Relaxed structures: RuCoSi2

In RuCoSi2, one Si atom in 16 was replaced by Ga, Ge or As. All runs used one cell of 32 atoms, in which the atoms and the lattice relaxed.

Ga substituting for Si in RuCoSi2 (P4/mmm), 1 in 16, relaxed in PBEsol (VASP):
{"group": "I4mm", "cell": {"a": 8.152, "c": 11.061}, "sites": [["Co", "8d", 0, 0.2494, 0.7491], ["Co", "8d", 0, 0.2678, 0.2513], ["Ga", "2a", 0, 0, 0.14], ["Ru", "8d", 0, 0.2487, 0.4997], ["Ru", "8d", 0, 0.2527, 0.998], ["Si", "2a", 0, 0, 0.3673], ["Si", "2a", 0, 0, 0.6336], ["Si", "2a", 0, 0, 0.8683], ["Si", "4b", 0, 0.5, 0.1306], ["Si", "4b", 0, 0.5, 0.37], ["Si", "8c", 0.2486, 0.2486, 0.1331], ["Si", "8c", 0.2492, 0.2492, 0.3662]]}

Ge substituting for Si in RuCoSi2 (P4/mmm), 1 in 16, relaxed in PBEsol (VASP):
{"group": "I4mm", "cell": {"a": 8.165, "c": 11.058}, "sites": [["Co", "8d", 0, 0.2524, 0.7493], ["Co", "8d", 0, 0.2658, 0.251], ["Ge", "2a", 0, 0, 0.1394], ["Ru", "8d", 0, 0.2489, 0.4996], ["Ru", "8d", 0, 0.2521, 0.9987], ["Si", "2a", 0, 0, 0.3685], ["Si", "2a", 0, 0, 0.6342], ["Si", "2a", 0, 0, 0.8657], ["Si", "4b", 0, 0.5, 0.131], ["Si", "4b", 0, 0.5, 0.3696], ["Si", "8c", 0.2492, 0.2492, 0.6333], ["Si", "8c", 0.2495, 0.2495, 0.3659]]}

As substituting for Si in RuCoSi2 (P4/mmm), 1 in 16, relaxed in PBEsol (VASP):
{"group": "I4mm", "cell": {"a": 8.183, "c": 11.041}, "sites": [["As", "2a", 0, 0, 0.1438], ["Co", "8d", 0, 0.2528, 0.7493], ["Co", "8d", 0, 0.2696, 0.2506], ["Ru", "8d", 0, 0.2485, 0.4994], ["Ru", "8d", 0, 0.2534, 0.9985], ["Si", "2a", 0, 0, 0.371], ["Si", "2a", 0, 0, 0.6345], ["Si", "2a", 0, 0, 0.8655], ["Si", "4b", 0, 0.5, 0.1304], ["Si", "4b", 0, 0.5, 0.3702], ["Si", "8c", 0.2483, 0.2483, 0.6331], ["Si", "8c", 0.2495, 0.2495, 0.3651]]}
